Trigonal LaSc2AlO6 from first principles

This crystal was derived from LaSc2BiO6 (R32; itself made from LaAlO3 by substitution) by replacing Bi by Lu, then replacing Lu by Al.

VASP relaxed the cell in PBE, with PBE PAW potentials (O, Al, Sc_sv, La), a 520 eV cutoff, Gaussian smearing of 0.02 eV. A copy was also relaxed with the machine-learned potential MACE-MPA-0.

Computing times, on virtual CPUs of a shared server
Method | k-points | One run
PBE (VASP) | 6×6×6 | 2.6 min on 1 CPU
MACE-MPA-0 | n/a | under 1 s on 1 CPU
One run is the wall time to compute the 10-atom cell from scratch, at fixed geometry with those k-points, plus any analysis of its bands, orbitals and charges, which differs between methods.

A machine-learned potential finds that this structure, once disturbed, distorts and gains at least 77 meV per atom.

Trigonal, R32 (No. 155, hexagonal axes), with a = 5.500 Å, c = 14.469 Å
O 9d (0, 0.4111, 0), 9e (0, 0.6737, 1/2)
Sc 6c (0, 0, 0.2506)
La 3a (0, 0, 0)
Al 3b (0, 0, 1/2)

La has 3 O at 2.26 Å; Sc has 6 O at 2.05 to 2.22 Å; Al has 3 O at 1.79 Å.

Property | PBE | MACE-MPA-0
Band gap (eV) | 3.58 | n/a
Formation energy (eV/atom) | −3.196 | −3.331
Volume per atom (Å³) | 12.64 | 12.72
Bulk modulus (GPa) | n/a | 136
Harmonic-mean electron mass (m_e) | 0.602 | n/a
Harmonic-mean hole mass (m_e) | 1.47 | n/a

In PBE the gap is indirect; the valence edge is mainly O p.

At 0 K, MACE-MPA-0 finds it unstable, with imaginary vibration at the zone centre (down to 176i cm⁻¹).